Relaxed structures: Cu10Hg2Sb4S13

In Cu10Hg2Sb4S13, one Cu atom in 10 (site 1 of 3) was replaced by Ca or Zn. All runs used one cell of 29 atoms, in which the atoms and the lattice relaxed.

Cu10Hg2Sb4S13 (I-42m), relaxed in PBEsol (VASP):
{"group": "I-42m", "cell": {"a": 10.265, "c": 10.64}, "sites": [["Cu", "4d", 0, 0.5, 0.25], ["Cu", "8f", 0, 0.2204, 0], ["Cu", "8g", 0, 0.2681, 0.5], ["Hg", "4e", 0, 0, 0.2413], ["S", "2a", 0, 0, 0], ["S", "8i", 0.1327, 0.1327, 0.3892], ["S", "16j", 0.1082, 0.3622, 0.1185], ["Sb", "8i", 0.224, 0.224, 0.7612]]}

Ca substituting for Cu (site 1 of 3) in Cu10Hg2Sb4S13 (I-42m), 1 in 10, relaxed in PBEsol (VASP):
29
Lattice="5.3755 -4.9802 5.6177 -5.1322 4.9802 5.3876 -5.3755 -4.9802 -5.6177" pbc="T T T"
Hg -5.333 -4.877 -2.987
S -3.791 -3.62 -1.301
Cu -2.231 -0.218 -0.277
Ca -5.254 -1.576 -0.115
S 0 -9.91 0
Cu 0 -7.661 0
Cu -2.5 -4.976 0.01
Cu 0 -2.186 0
Cu -8.277 -0.218 0.047
S -6.664 0.844 1.163
S 1.234 -6.38 1.3
S -1.1 -3.65 1.255
S -3.342 -0.854 1.592
Sb -2.432 2.171 2.442
Cu 0.067 -5.015 2.688
Cu -5.199 -0.035 2.7
Hg -5.175 -4.877 2.757
Sb 2.38 -2.259 2.78
Sb -2.701 -2.81 2.946
S -1.791 -5.835 3.796
S -6.366 -1.4 4.088
S -4.032 1.33 4.133
S 1.532 -4.136 4.225
S -1.17 -1.403 4.322
Cu -2.632 0.004 5.378
Cu 0.122 -2.855 5.503
S 1.413 -1.403 6.684
S -1.341 1.36 6.689
Sb -2.136 -2.259 8.225

Zn substituting for Cu (site 1 of 3) in Cu10Hg2Sb4S13 (I-42m), 1 in 10, relaxed in PBEsol (VASP):
29
Lattice="5.1235 -5.1218 5.4208 -5.1081 5.1218 5.4059 -5.1235 -5.1218 -5.4208" pbc="T T T"
Sb -2.849 -7.379 -2.799
S -3.705 -3.775 -1.231
S 0 -10.224 0
Cu 0 -7.959 0
Cu -2.352 -5.12 0.018
Zn -5.116 -2.359 -0.007
Cu 0 -2.244 0
Cu -7.965 -0.036 0.029
S 1.102 -6.524 1.286
S -1.087 -3.704 1.286
S -3.677 -1.101 1.326
S -6.524 1.099 1.28
Sb -2.322 2.249 2.543
Hg -0.079 0.011 2.574
Cu 0.017 -5.106 2.701
Cu -5.125 0.016 2.705
Hg -5.029 -5.11 2.832
Sb -2.786 -2.872 2.863
S -1.431 -6.223 4.08
S 1.416 -4.022 4.126
S -6.21 -1.402 4.119
S -4.021 1.418 4.12
S -1.367 -1.379 4.245
Cu 2.856 -5.158 5.377
Cu 0.008 -2.758 5.413
Cu -2.756 0.002 5.388
S 1.383 -1.379 6.582
S -1.403 1.347 6.637
Sb -2.259 -2.257 8.205
